Relaxed structures: Pt10GeSi4

In Pt10GeSi4, one Si atom in 8 (site 2 of 2) was replaced by Ga, As or Sn. All runs used one cell of 30 atoms, in which the atoms and the lattice relaxed.

Pt10GeSi4 (P-1), relaxed in r2SCAN:
{"group": "P-1", "cell": {"a": 4.114, "b": 5.583, "c": 10.686, "alpha": 74.93, "beta": 83.37, "gamma": 89.92}, "sites": [["Ge", "1a", 0, 0, 0], ["Pt", "2i", 0.1238, 0.8516, 0.7923], ["Pt", "2i", 0.1239, 0.3563, 0.7925], ["Pt", "2i", 0.2909, 0.0488, 0.4018], ["Pt", "2i", 0.291, 0.5493, 0.4019], ["Pt", "2i", 0.4999, 0.2555, 0.9999], ["Si", "2i", 0.2092, 0.201, 0.5982], ["Si", "2i", 0.377, 0.4001, 0.1996]]}

Pt10GeSi4 (P-1), relaxed in PBEsol:
{"group": "P-1", "cell": {"a": 4.101, "b": 5.562, "c": 10.649, "alpha": 74.93, "beta": 83.44, "gamma": 89.92}, "sites": [["Ge", "1a", 0, 0, 0], ["Pt", "2i", 0.1244, 0.8516, 0.7924], ["Pt", "2i", 0.1244, 0.3561, 0.7926], ["Pt", "2i", 0.2908, 0.0488, 0.4017], ["Pt", "2i", 0.2909, 0.5493, 0.4018], ["Pt", "2i", 0.4999, 0.2553, 0.9999], ["Si", "2i", 0.2094, 0.201, 0.5981], ["Si", "2i", 0.3762, 0.4001, 0.1996]]}

Ga substituting for Si (site 2 of 2) in Pt10GeSi4 (P-1), 1 in 8, relaxed in r2SCAN:
30
Lattice="0.524 5.5965 -4.0808 0.5079 -5.596 -4.0821 -10.3495 2.7832 -0.0452" pbc="T T T"
Ge 0.934 0.117 -8.053
Si -5.256 2.789 -7.363
Pt -3.3 1.38 -7.046
Pt -9.557 1.352 -6.136
Pt -9.445 4.185 -5.968
Si -7.575 -0.01 -5.643
Si -7.508 5.589 -5.629
Pt -5.541 -1.406 -5.322
Pt -5.546 1.393 -5.325
Pt -5.527 4.18 -5.321
Si -3.54 0.018 -5.013
Pt -1.623 -1.408 -4.715
Pt -1.56 1.392 -4.57
Pt -1.557 4.195 -4.573
Ge 0.419 -0.111 -3.974
Pt -7.754 -1.399 -3.602
Pt -7.758 1.377 -3.604
Pt -7.746 4.194 -3.583
Pt -7.734 6.983 -3.583
Si -5.799 2.788 -3.279
Pt -3.824 -1.396 -2.973
Pt -3.835 1.393 -2.981
Pt -3.83 4.187 -2.972
Ga -1.64 -2.807 -2.596
Si -1.73 2.796 -2.596
Pt -10.063 4.217 -2.046
Pt -9.972 1.386 -1.887
Pt -6.042 1.395 -1.238
Si -4.055 -0.033 -0.929
Pt -2.144 1.399 -0.643

Ga substituting for Si (site 2 of 2) in Pt10GeSi4 (P-1), 1 in 8, relaxed in PBEsol:
30
Lattice="0.519 5.5747 -4.0675 0.5033 -5.5734 -4.0677 -10.3143 2.7725 -0.053" pbc="T T T"
Ge 0.914 0.13 -8.014
Si -5.243 2.779 -7.342
Pt -3.288 1.378 -7.028
Pt -9.53 1.349 -6.121
Pt -9.411 4.168 -5.936
Si -7.556 -0.009 -5.624
Si -7.481 5.568 -5.61
Pt -5.527 -1.4 -5.308
Pt -5.533 1.388 -5.313
Pt -5.512 4.162 -5.308
Si -3.536 0.019 -5.005
Pt -1.627 -1.404 -4.713
Pt -1.559 1.387 -4.569
Pt -1.555 4.179 -4.571
Ge 0.402 -0.122 -3.949
Pt -7.733 -1.394 -3.591
Pt -7.737 1.373 -3.594
Pt -7.725 4.176 -3.573
Pt -7.714 6.958 -3.573
Si -5.782 2.777 -3.273
Pt -3.807 -1.393 -2.969
Pt -3.823 1.388 -2.98
Pt -3.818 4.171 -2.971
Ga -1.617 -2.795 -2.6
Si -1.721 2.785 -2.602
Pt -10.031 4.199 -2.045
Pt -9.933 1.383 -1.869
Pt -6.02 1.391 -1.237
Si -4.043 -0.034 -0.935
Pt -2.143 1.396 -0.654

As substituting for Si (site 2 of 2) in Pt10GeSi4 (P-1), 1 in 8, relaxed in r2SCAN:
30
Lattice="0.4845 5.5778 -4.0991 0.4883 -5.5783 -4.0994 -10.3796 2.7925 -0.1234" pbc="T T T"
Ge 0.873 0.098 -8.058
Pt -3.379 1.39 -7.134
Pt -9.614 1.366 -6.193
Pt -9.506 4.191 -6.041
Si -7.63 -0.002 -5.719
Si -7.548 5.582 -5.704
Pt -5.602 -1.392 -5.406
Pt -5.604 1.399 -5.4
Pt -5.581 4.171 -5.388
Si -3.609 0.032 -5.089
Pt -1.684 -1.396 -4.774
Pt -1.61 1.392 -4.629
Pt -1.614 4.19 -4.631
Ge 0.39 -0.098 -3.958
Pt -7.8 -1.382 -3.668
Pt -7.804 1.385 -3.673
Pt -7.801 4.189 -3.66
Pt -7.799 6.97 -3.655
Si -5.836 -2.785 -3.353
Si -5.84 2.788 -3.342
Pt -3.871 -1.385 -3.051
Pt -3.858 1.399 -3.035
Pt -3.856 4.184 -3.022
As -1.639 -2.789 -2.631
Si -1.725 2.793 -2.641
Pt -10.103 4.217 -2.094
Pt -9.991 1.39 -1.939
Pt -6.062 1.403 -1.294
Si -4.086 -0.031 -0.988
Pt -2.177 1.403 -0.681

As substituting for Si (site 2 of 2) in Pt10GeSi4 (P-1), 1 in 8, relaxed in PBEsol:
30
Lattice="0.4794 5.5556 -4.0847 0.4834 -5.556 -4.0848 -10.3445 2.7816 -0.1316" pbc="T T T"
Ge 0.846 0.105 -8.015
Pt -3.368 1.386 -7.116
Pt -9.582 1.362 -6.17
Pt -9.473 4.173 -6.01
Si -7.607 -0.002 -5.699
Si -7.523 5.56 -5.685
Pt -5.587 -1.387 -5.391
Pt -5.591 1.394 -5.386
Pt -5.566 4.153 -5.375
Si -3.604 0.032 -5.08
Pt -1.687 -1.391 -4.774
Pt -1.612 1.388 -4.631
Pt -1.617 4.173 -4.632
Ge 0.367 -0.105 -3.929
Pt -7.781 -1.378 -3.657
Pt -7.786 1.381 -3.662
Pt -7.781 4.171 -3.649
Pt -7.778 6.944 -3.645
Si -5.817 -2.774 -3.345
Si -5.824 2.777 -3.335
Pt -3.854 -1.382 -3.046
Pt -3.846 1.394 -3.033
Pt -3.845 4.166 -3.021
As -1.619 -2.777 -2.638
Si -1.708 2.782 -2.649
Pt -10.067 4.199 -2.086
Pt -9.953 1.387 -1.922
Pt -6.041 1.398 -1.294
Si -4.075 -0.031 -0.994
Pt -2.174 1.399 -0.693

Sn substituting for Si (site 2 of 2) in Pt10GeSi4 (P-1), 1 in 8, relaxed in r2SCAN:
30
Lattice="0.4813 5.5938 -4.1247 0.4763 -5.5897 -4.1198 -10.4113 2.7913 -0.1487" pbc="T T T"
Ge 0.822 0.185 -8.058
Pt -3.448 1.371 -7.237
Pt -9.636 1.366 -6.25
Pt -9.481 4.161 -6.006
Si -7.668 -0.004 -5.747
Si -7.566 5.594 -5.735
Pt -5.645 -1.396 -5.464
Pt -5.643 1.404 -5.451
Pt -5.613 4.174 -5.448
Si -3.635 0.063 -5.169
Pt -1.727 -1.375 -4.907
Pt -1.603 1.368 -4.588
Pt -1.599 4.229 -4.581
Ge 0.339 -0.174 -3.936
Pt -7.831 -1.389 -3.688
Pt -7.839 1.386 -3.701
Pt -7.814 4.199 -3.676
Pt -7.803 6.981 -3.667
Si -5.866 -2.795 -3.403
Si -5.875 2.79 -3.387
Pt -3.933 -1.371 -3.131
Pt -3.91 1.4 -3.097
Pt -3.909 4.188 -3.085
Sn -1.626 -2.792 -2.669
Si -1.712 2.795 -2.669
Pt -10.112 4.222 -2.125
Pt -9.96 1.429 -1.879
Pt -6.092 1.401 -1.338
Si -4.101 -0.069 -1.044
Pt -2.21 1.379 -0.788

Sn substituting for Si (site 2 of 2) in Pt10GeSi4 (P-1), 1 in 8, relaxed in PBEsol:
30
Lattice="0.4758 5.57 -4.1101 0.4701 -5.5672 -4.1069 -10.3736 2.7791 -0.1583" pbc="T T T"
Ge 0.798 0.193 -8.019
Pt -3.437 1.367 -7.221
Pt -9.607 1.361 -6.236
Pt -9.449 4.14 -5.976
Si -7.648 -0.006 -5.73
Si -7.54 5.569 -5.719
Pt -5.63 -1.391 -5.45
Pt -5.63 1.397 -5.439
Pt -5.598 4.154 -5.436
Si -3.629 0.064 -5.161
Pt -1.731 -1.372 -4.905
Pt -1.604 1.362 -4.59
Pt -1.6 4.21 -4.582
Ge 0.321 -0.183 -3.911
Pt -7.811 -1.387 -3.68
Pt -7.819 1.381 -3.691
Pt -7.792 4.179 -3.666
Pt -7.781 6.953 -3.658
Si -5.848 -2.784 -3.397
Si -5.857 2.777 -3.38
Pt -3.915 -1.37 -3.13
Pt -3.895 1.394 -3.094
Pt -3.895 4.17 -3.082
Sn -1.604 -2.78 -2.676
Si -1.699 2.782 -2.675
Pt -10.078 4.202 -2.124
Pt -9.922 1.424 -1.864
Pt -6.069 1.396 -1.337
Si -4.088 -0.072 -1.05
Pt -2.208 1.375 -0.799
